Computed properties of TaVCo2 (P21/m)

TaVCo2 was modelled from TaNbCo2 (P21/m) by replacing Nb by V.

Method
VASP relaxed the cell in r2SCAN, with PBE PAW potentials (V_sv, Co, Ta_pv), a 500 eV cutoff, Gaussian smearing of 0.1 eV. A copy was also relaxed with PBEsol (VASP) and the machine-learned potential MACE-MPA-0.

Computing times, on virtual CPUs of a shared Intel Xeon server
Method | k-points | One run
r2SCAN (VASP) | 8×10×7 | not given
r2SCAN (GPAW) | 8×10×7 | 14 min on 8 CPUs
PBEsol (VASP) | 8×10×7 | not given
MACE-MPA-0 | n/a | 1.1 s on 1 CPU
One run is the wall time to compute the 8-atom cell from scratch, at fixed geometry with those k-points, plus any analysis of its bands, orbitals and charges, which differs between methods.

The properties listed below are for a state with no moment on Co. The density of states is a broadened average over interpolated bands, and can be 20% or more from the value at the Fermi level itself.

Structure
Monoclinic, P21/m (No. 11), with a = 4.839 Å, b = 3.848 Å, c = 5.847 Å, β = 107.9°
Co 2e (0.325, 1/4, 0.727), 2e (0.316, 1/4, 0.181)
V 2e (0.789, 1/4, 0.071)
Ta 2e (0.216, 3/4, 0.426)

Properties
Property | Method and value
Formation energy (eV/atom) | r2SCAN gives −0.069, PBEsol gives −0.179, MACE-MPA-0 gives −0.154
Volume per atom (Å³) | r2SCAN gives 12.95, PBEsol gives 12.75, MACE-MPA-0 gives 13.07
Bulk modulus (GPa) | MACE-MPA-0 gives 202
Density of states at E_F (states/eV per atom) | r2SCAN gives 0.58, PBEsol gives 0.74

It has no band gap in r2SCAN, and the states at the Fermi level are mainly Co d and V d.

Stability
At 0 K, MACE-MPA-0 finds it unstable, with imaginary vibration in a supercell of 64 atoms (down to 60i cm⁻¹).